Relaxed structures: Ga4AlN2As3

In Ga4AlN2As3, every Ga atom was replaced by B or In. Each began in the structure of Ga4AlN2As3, and the atoms and the lattice relaxed within its symmetry.

Ga4AlN2As3 (R3m), relaxed in HSE06:
{"group": "R3m", "cell": {"a": 3.673, "c": 45.576}, "sites": [["Al", "3a", 0, 0, 0.1873], ["As", "3a", 0, 0, 0.0577], ["As", "3a", 0, 0, 0.2408], ["As", "3a", 0, 0, 0.6493], ["Ga", "3a", 0, 0, 0.0047], ["Ga", "3a", 0, 0, 0.4135], ["Ga", "3a", 0, 0, 0.5961], ["Ga", "3a", 0, 0, 0.8009], ["N", "3a", 0, 0, 0.4562], ["N", "3a", 0, 0, 0.8436]]}

B4AlN2As3 (R3m), unstable to distortion according to a learned potential, relaxed in PBEsol:
{"group": "R3m", "cell": {"a": 3.202, "c": 39.095}, "sites": [["Al", "3a", 0, 0, 0.8148], ["As", "3a", 0, 0, 0.3465], ["As", "3a", 0, 0, 0.7515], ["As", "3a", 0, 0, 0.942], ["B", "3a", 0, 0, 0.2017], ["B", "3a", 0, 0, 0.3989], ["B", "3a", 0, 0, 0.5883], ["B", "3a", 0, 0, 0.9942], ["N", "3a", 0, 0, 0.1633], ["N", "3a", 0, 0, 0.5487]]}

B4AlN2As3 (R3m), unstable to distortion according to a learned potential, relaxed in HSE06:
{"group": "R3m", "cell": {"a": 3.203, "c": 39.018}, "sites": [["Al", "3a", 0, 0, 0.8149], ["As", "3a", 0, 0, 0.3464], ["As", "3a", 0, 0, 0.7515], ["As", "3a", 0, 0, 0.9419], ["B", "3a", 0, 0, 0.2016], ["B", "3a", 0, 0, 0.399], ["B", "3a", 0, 0, 0.5885], ["B", "3a", 0, 0, 0.9943], ["N", "3a", 0, 0, 0.1632], ["N", "3a", 0, 0, 0.5486]]}

In4AlN2As3 (R3m), unstable to distortion according to a learned potential, relaxed in r2SCAN:
{"group": "R3m", "cell": {"a": 3.907, "c": 49.336}, "sites": [["Al", "3a", 0, 0, 0.1887], ["As", "3a", 0, 0, 0.0567], ["As", "3a", 0, 0, 0.238], ["As", "3a", 0, 0, 0.6472], ["In", "3a", 0, 0, 0.0043], ["In", "3a", 0, 0, 0.4139], ["In", "3a", 0, 0, 0.5946], ["In", "3a", 0, 0, 0.8025], ["N", "3a", 0, 0, 0.4576], ["N", "3a", 0, 0, 0.8466]]}

In4AlN2As3 (R3m), unstable to distortion according to a learned potential, relaxed in PBEsol:
{"group": "R3m", "cell": {"a": 3.879, "c": 49.441}, "sites": [["Al", "3a", 0, 0, 0.8119], ["As", "3a", 0, 0, 0.3529], ["As", "3a", 0, 0, 0.7623], ["As", "3a", 0, 0, 0.9434], ["In", "3a", 0, 0, 0.1974], ["In", "3a", 0, 0, 0.4053], ["In", "3a", 0, 0, 0.5856], ["In", "3a", 0, 0, 0.9955], ["N", "3a", 0, 0, 0.1534], ["N", "3a", 0, 0, 0.5423]]}

In4AlN2As3 (R3m), unstable to distortion according to a learned potential, relaxed in HSE06:
{"group": "R3m", "cell": {"a": 3.902, "c": 49.304}, "sites": [["Al", "3a", 0, 0, 0.8113], ["As", "3a", 0, 0, 0.3527], ["As", "3a", 0, 0, 0.762], ["As", "3a", 0, 0, 0.9433], ["In", "3a", 0, 0, 0.1975], ["In", "3a", 0, 0, 0.4054], ["In", "3a", 0, 0, 0.586], ["In", "3a", 0, 0, 0.9957], ["N", "3a", 0, 0, 0.1536], ["N", "3a", 0, 0, 0.5425]]}

In4AlN2As3 (R3m), held on the lattice of Ga4AlN2As3, relaxed in r2SCAN:
{"group": "R3m", "cell": {"a": 3.671, "c": 45.489}, "sites": [["Al", "3a", 0, 0, 0.1865], ["As", "3a", 0, 0, 0.0569], ["As", "3a", 0, 0, 0.2361], ["As", "3a", 0, 0, 0.6465], ["In", "3a", 0, 0, 0.0046], ["In", "3a", 0, 0, 0.4151], ["In", "3a", 0, 0, 0.594], ["In", "3a", 0, 0, 0.802], ["N", "3a", 0, 0, 0.4604], ["N", "3a", 0, 0, 0.8479]]}

In4AlN2As3 (R3m), held on the lattice of Ga4AlN2As3, relaxed in PBEsol:
{"group": "R3m", "cell": {"a": 3.659, "c": 45.572}, "sites": [["Al", "3a", 0, 0, 0.1857], ["As", "3a", 0, 0, 0.057], ["As", "3a", 0, 0, 0.2356], ["As", "3a", 0, 0, 0.6463], ["In", "3a", 0, 0, 0.0048], ["In", "3a", 0, 0, 0.4156], ["In", "3a", 0, 0, 0.594], ["In", "3a", 0, 0, 0.8022], ["N", "3a", 0, 0, 0.4608], ["N", "3a", 0, 0, 0.8481]]}

In4AlN2As3 (R3m), held on the lattice of Ga4AlN2As3, relaxed in HSE06:
{"group": "R3m", "cell": {"a": 3.673, "c": 45.577}, "sites": [["Al", "3a", 0, 0, 0.1866], ["As", "3a", 0, 0, 0.0569], ["As", "3a", 0, 0, 0.2362], ["As", "3a", 0, 0, 0.6465], ["In", "3a", 0, 0, 0.0046], ["In", "3a", 0, 0, 0.415], ["In", "3a", 0, 0, 0.5941], ["In", "3a", 0, 0, 0.8021], ["N", "3a", 0, 0, 0.4601], ["N", "3a", 0, 0, 0.8478]]}
